Relaxed structures: TaNb3C2N2

One point defect at a time was put into TaNb3C2N2: Nb vacancy (next to 3 C and 3 N); Ta vacancy. The perfect cell has 32 atoms. Its lattice was held, and the atoms relaxed.

TaNb3C2N2 (P-6m2), relaxed in r2SCAN+SOC:
{"group": "P-6m2", "cell": {"a": 3.032, "c": 10.947}, "sites": [["C", "2i", "2/3", "1/3", 0.1259], ["N", "2i", "2/3", "1/3", 0.3772], ["Nb", "1d", "1/3", "2/3", 0.5], ["Nb", "2g", 0, 0, 0.2449], ["Ta", "1c", "1/3", "2/3", 0]]}

A neutral Nb vacancy (next to 3 C and 3 N) in TaNb3C2N2 (P-6m2), 32-atom cell, relaxed in r2SCAN:
{"group": "P3m1", "cell": {"a": 6.065, "c": 10.948}, "sites": [["C", "1b", "1/3", "2/3", 0.1254], ["C", "1b", "1/3", "2/3", 0.8729], ["C", "3d", 0.3311, 0.1655, 0.1258], ["C", "3d", 0.3384, 0.1692, 0.8749], ["N", "1b", "1/3", "2/3", 0.3781], ["N", "1b", "1/3", "2/3", 0.6276], ["N", "3d", 0.3292, 0.1646, 0.3764], ["N", "3d", 0.3498, 0.1749, 0.6185], ["Nb", "1a", 0, 0, 0.2442], ["Nb", "1c", "2/3", "1/3", 0.4974], ["Nb", "3d", 0.0036, 0.5018, 0.2448], ["Nb", "3d", 0.165, 0.3301, 0.5051], ["Nb", "3d", 0.5077, 0.0154, 0.7569], ["Ta", "1c", "2/3", "1/3", 0.0075], ["Ta", "3d", 0.1642, 0.3283, 0.9953]]}

A neutral Nb vacancy (next to 3 C and 3 N) in TaNb3C2N2 (P-6m2), 32-atom cell, relaxed in PBEsol:
{"group": "P3m1", "cell": {"a": 6.034, "c": 10.85}, "sites": [["C", "1b", "1/3", "2/3", 0.1257], ["C", "1b", "1/3", "2/3", 0.8724], ["C", "3d", 0.3313, 0.1656, 0.1261], ["C", "3d", 0.3369, 0.1685, 0.8742], ["N", "1b", "1/3", "2/3", 0.3788], ["N", "1b", "1/3", "2/3", 0.6269], ["N", "3d", 0.3286, 0.1643, 0.3768], ["N", "3d", 0.3481, 0.1741, 0.6184], ["Nb", "1a", 0, 0, 0.2446], ["Nb", "1c", "2/3", "1/3", 0.4973], ["Nb", "3d", 0.0029, 0.5014, 0.2458], ["Nb", "3d", 0.1652, 0.3304, 0.505], ["Nb", "3d", 0.5067, 0.0134, 0.7561], ["Ta", "1c", "2/3", "1/3", 0.0061], ["Ta", "3d", 0.1648, 0.3295, 0.9957]]}

A neutral Nb vacancy (next to 3 C and 3 N) in TaNb3C2N2 (P-6m2), 32-atom cell, relaxed in r2SCAN+SOC:
{"group": "P3m1", "cell": {"a": 6.064, "c": 10.947}, "sites": [["C", "1b", "1/3", "2/3", 0.1253], ["C", "1b", "1/3", "2/3", 0.873], ["C", "3d", 0.331, 0.1655, 0.1257], ["C", "3d", 0.3382, 0.1691, 0.875], ["N", "1b", "1/3", "2/3", 0.3779], ["N", "1b", "1/3", "2/3", 0.6277], ["N", "3d", 0.3292, 0.1646, 0.3763], ["N", "3d", 0.3498, 0.1749, 0.6186], ["Nb", "1a", 0, 0, 0.2439], ["Nb", "1c", "2/3", "1/3", 0.4974], ["Nb", "3d", 0.0035, 0.5018, 0.2448], ["Nb", "3d", 0.165, 0.33, 0.5051], ["Nb", "3d", 0.5077, 0.0154, 0.757], ["Ta", "1c", "2/3", "1/3", 0.0077], ["Ta", "3d", 0.1642, 0.3284, 0.9953]]}

A neutral Ta vacancy in TaNb3C2N2 (P-6m2), 32-atom cell, relaxed in r2SCAN:
{"group": "P-6m2", "cell": {"a": 6.065, "c": 10.948}, "sites": [["C", "2i", "2/3", "1/3", 0.1222], ["C", "6n", 0.1692, 0.3383, 0.1268], ["N", "2i", "2/3", "1/3", 0.376], ["N", "6n", 0.1652, 0.3303, 0.3769], ["Nb", "1b", 0, 0, 0.5], ["Nb", "2h", "1/3", "2/3", 0.2458], ["Nb", "3k", 0.5006, 0.0012, 0.5], ["Nb", "6n", 0.3303, 0.1651, 0.2402], ["Ta", "3j", 0.01, 0.505, 0]]}

A neutral Ta vacancy in TaNb3C2N2 (P-6m2), 32-atom cell, relaxed in PBEsol:
{"group": "P-6m2", "cell": {"a": 6.034, "c": 10.85}, "sites": [["C", "2i", "2/3", "1/3", 0.1228], ["C", "6n", 0.1683, 0.3366, 0.1267], ["N", "2i", "2/3", "1/3", 0.3764], ["N", "6n", 0.1652, 0.3303, 0.3772], ["Nb", "1b", 0, 0, 0.5], ["Nb", "2h", "1/3", "2/3", 0.2464], ["Nb", "3k", 0.5004, 0.0008, 0.5], ["Nb", "6n", 0.3308, 0.1654, 0.2413], ["Ta", "3j", 0.0091, 0.5046, 0]]}

A neutral Ta vacancy in TaNb3C2N2 (P-6m2), 32-atom cell, relaxed in r2SCAN+SOC:
{"group": "P-6m2", "cell": {"a": 6.064, "c": 10.947}, "sites": [["C", "2i", "2/3", "1/3", 0.1221], ["C", "6n", 0.1692, 0.3384, 0.1267], ["N", "2i", "2/3", "1/3", 0.3759], ["N", "6n", 0.1652, 0.3304, 0.3768], ["Nb", "1b", 0, 0, 0.5], ["Nb", "2h", "1/3", "2/3", 0.2458], ["Nb", "3k", 0.5006, 0.0011, 0.5], ["Nb", "6n", 0.3303, 0.1652, 0.2401], ["Ta", "3j", 0.01, 0.505, 0]]}
